Relaxed structures: Zr3TiO8

Hydrostatic pressure was applied to Zr3TiO8. The atoms and the lattice relaxed at each pressure.

Zr3TiO8 (P-43m), relaxed in TM (VASP):
{"group": "P-43m", "cell": {"a": 5.087}, "sites": [["O", "4e", 0.2078, 0.2078, 0.2078], ["O", "4e", 0.2872, 0.2872, 0.7128], ["Ti", "1b", 0.5, 0.5, 0.5], ["Zr", "3d", 0, 0, 0.5]]}

Zr3TiO8 (P-43m), relaxed in r2SCAN+rVV10 (VASP):
{"group": "P-43m", "cell": {"a": 5.07}, "sites": [["O", "4e", 0.2073, 0.2073, 0.2073], ["O", "4e", 0.2881, 0.2881, 0.7119], ["Ti", "1b", 0.5, 0.5, 0.5], ["Zr", "3d", 0, 0, 0.5]]}

Zr3TiO8 (P-43m), at 2.5 GPa, relaxed in HSE06 (VASP):
{"group": "P-43m", "cell": {"a": 5.045}, "sites": [["O", "4e", 0.207, 0.207, 0.207], ["O", "4e", 0.2885, 0.2885, 0.7115], ["Ti", "1b", 0.5, 0.5, 0.5], ["Zr", "3d", 0, 0, 0.5]]}

Zr3TiO8 (P-43m), at 2.5 GPa, relaxed in PBEsol (VASP):
{"group": "P-43m", "cell": {"a": 5.038}, "sites": [["O", "4e", 0.2083, 0.2083, 0.2083], ["O", "4e", 0.2872, 0.2872, 0.7128], ["Ti", "1b", 0.5, 0.5, 0.5], ["Zr", "3d", 0, 0, 0.5]]}

Zr3TiO8 (P-43m), at 2.5 GPa, relaxed in r2SCAN (VASP):
{"group": "P-43m", "cell": {"a": 5.063}, "sites": [["O", "4e", 0.2075, 0.2075, 0.2075], ["O", "4e", 0.288, 0.288, 0.712], ["Ti", "1b", 0.5, 0.5, 0.5], ["Zr", "3d", 0, 0, 0.5]]}

Zr3TiO8 (P-43m), at 2.5 GPa, relaxed in TM (VASP):
{"group": "P-43m", "cell": {"a": 5.068}, "sites": [["O", "4e", 0.2087, 0.2087, 0.2087], ["O", "4e", 0.2867, 0.2867, 0.7133], ["Ti", "1b", 0.5, 0.5, 0.5], ["Zr", "3d", 0, 0, 0.5]]}

Zr3TiO8 (P-43m), at 2.5 GPa, relaxed in r2SCAN+rVV10 (VASP):
{"group": "P-43m", "cell": {"a": 5.052}, "sites": [["O", "4e", 0.2081, 0.2081, 0.2081], ["O", "4e", 0.2876, 0.2876, 0.7124], ["Ti", "1b", 0.5, 0.5, 0.5], ["Zr", "3d", 0, 0, 0.5]]}

Zr3TiO8 (P-43m), at 5 GPa, relaxed in HSE06 (VASP):
{"group": "P-43m", "cell": {"a": 5.028}, "sites": [["O", "4e", 0.2078, 0.2078, 0.2078], ["O", "4e", 0.2881, 0.2881, 0.7119], ["Ti", "1b", 0.5, 0.5, 0.5], ["Zr", "3d", 0, 0, 0.5]]}

Zr3TiO8 (P-43m), at 5 GPa, relaxed in PBEsol (VASP):
{"group": "P-43m", "cell": {"a": 5.021}, "sites": [["O", "4e", 0.2091, 0.2091, 0.2091], ["O", "4e", 0.2868, 0.2868, 0.7132], ["Ti", "1b", 0.5, 0.5, 0.5], ["Zr", "3d", 0, 0, 0.5]]}

Zr3TiO8 (P-43m), at 5 GPa, relaxed in r2SCAN (VASP):
{"group": "P-43m", "cell": {"a": 5.045}, "sites": [["O", "4e", 0.2082, 0.2082, 0.2082], ["O", "4e", 0.2875, 0.2875, 0.7125], ["Ti", "1b", 0.5, 0.5, 0.5], ["Zr", "3d", 0, 0, 0.5]]}

Zr3TiO8 (P-43m), at 5 GPa, relaxed in TM (VASP):
{"group": "P-43m", "cell": {"a": 5.05}, "sites": [["O", "4e", 0.2095, 0.2095, 0.2095], ["O", "4e", 0.2863, 0.2863, 0.7137], ["Ti", "1b", 0.5, 0.5, 0.5], ["Zr", "3d", 0, 0, 0.5]]}

Zr3TiO8 (P-43m), at 5 GPa, relaxed in r2SCAN+rVV10 (VASP):
{"group": "P-43m", "cell": {"a": 5.035}, "sites": [["O", "4e", 0.2088, 0.2088, 0.2088], ["O", "4e", 0.2872, 0.2872, 0.7128], ["Ti", "1b", 0.5, 0.5, 0.5], ["Zr", "3d", 0, 0, 0.5]]}

Zr3TiO8 (P-43m), at 7.5 GPa, relaxed in HSE06 (VASP):
{"group": "P-43m", "cell": {"a": 5.012}, "sites": [["O", "4e", 0.2085, 0.2085, 0.2085], ["O", "4e", 0.2877, 0.2877, 0.7123], ["Ti", "1b", 0.5, 0.5, 0.5], ["Zr", "3d", 0, 0, 0.5]]}

Zr3TiO8 (P-43m), at 7.5 GPa, relaxed in PBEsol (VASP):
{"group": "P-43m", "cell": {"a": 5.004}, "sites": [["O", "4e", 0.2099, 0.2099, 0.2099], ["O", "4e", 0.2863, 0.2863, 0.7137], ["Ti", "1b", 0.5, 0.5, 0.5], ["Zr", "3d", 0, 0, 0.5]]}

Zr3TiO8 (P-43m), at 7.5 GPa, relaxed in r2SCAN (VASP):
{"group": "P-43m", "cell": {"a": 5.029}, "sites": [["O", "4e", 0.209, 0.209, 0.209], ["O", "4e", 0.2871, 0.2871, 0.7129], ["Ti", "1b", 0.5, 0.5, 0.5], ["Zr", "3d", 0, 0, 0.5]]}

Zr3TiO8 (P-43m), at 7.5 GPa, relaxed in TM (VASP):
{"group": "P-43m", "cell": {"a": 5.033}, "sites": [["O", "4e", 0.2103, 0.2103, 0.2103], ["O", "4e", 0.2858, 0.2858, 0.7142], ["Ti", "1b", 0.5, 0.5, 0.5], ["Zr", "3d", 0, 0, 0.5]]}

Zr3TiO8 (P-43m), at 7.5 GPa, relaxed in r2SCAN+rVV10 (VASP):
{"group": "P-43m", "cell": {"a": 5.019}, "sites": [["O", "4e", 0.2096, 0.2096, 0.2096], ["O", "4e", 0.2868, 0.2868, 0.7132], ["Ti", "1b", 0.5, 0.5, 0.5], ["Zr", "3d", 0, 0, 0.5]]}
